Relaxed structures: HfZrO4

In HfZrO4, one Zr atom in 4 was replaced by Ti, Cu or Bi. All runs used one cell of 24 atoms, in which the atoms and the lattice relaxed.

Ti substituting for Zr in HfZrO4 (P-4m2), 1 in 4, relaxed in PBE (GPAW) (doubtful):
{"group": "I-4m2", "cell": {"a": 7.243, "c": 10.191}, "sites": [["Hf", "8h", 0.248, 0.252, 0.25], ["O", "8i", 0, 0.209, 0.8887], ["O", "8i", 0, 0.2215, 0.3827], ["O", "8i", 0, 0.2882, 0.6404], ["O", "8i", 0, 0.2905, 0.1412], ["Ti", "2a", 0, 0, 0], ["Zr", "2b", 0, 0, 0.5], ["Zr", "4f", 0, 0.5, 0.0023]]}

Cu substituting for Zr in HfZrO4 (P-4m2), 1 in 4, spin-polarized, relaxed in PBE (GPAW) (doubtful):
{"group": "I-4m2", "cell": {"a": 7.247, "c": 10.21}, "sites": [["Cu", "2a", 0, 0, 0], ["Hf", "8h", 0.2479, 0.2521, 0.25], ["O", "8i", 0, 0.2172, 0.8842], ["O", "8i", 0, 0.2213, 0.3827], ["O", "8i", 0, 0.2875, 0.6398], ["O", "8i", 0, 0.2912, 0.1415], ["Zr", "2b", 0, 0, 0.5], ["Zr", "4f", 0, 0.5, 0.0019]]}
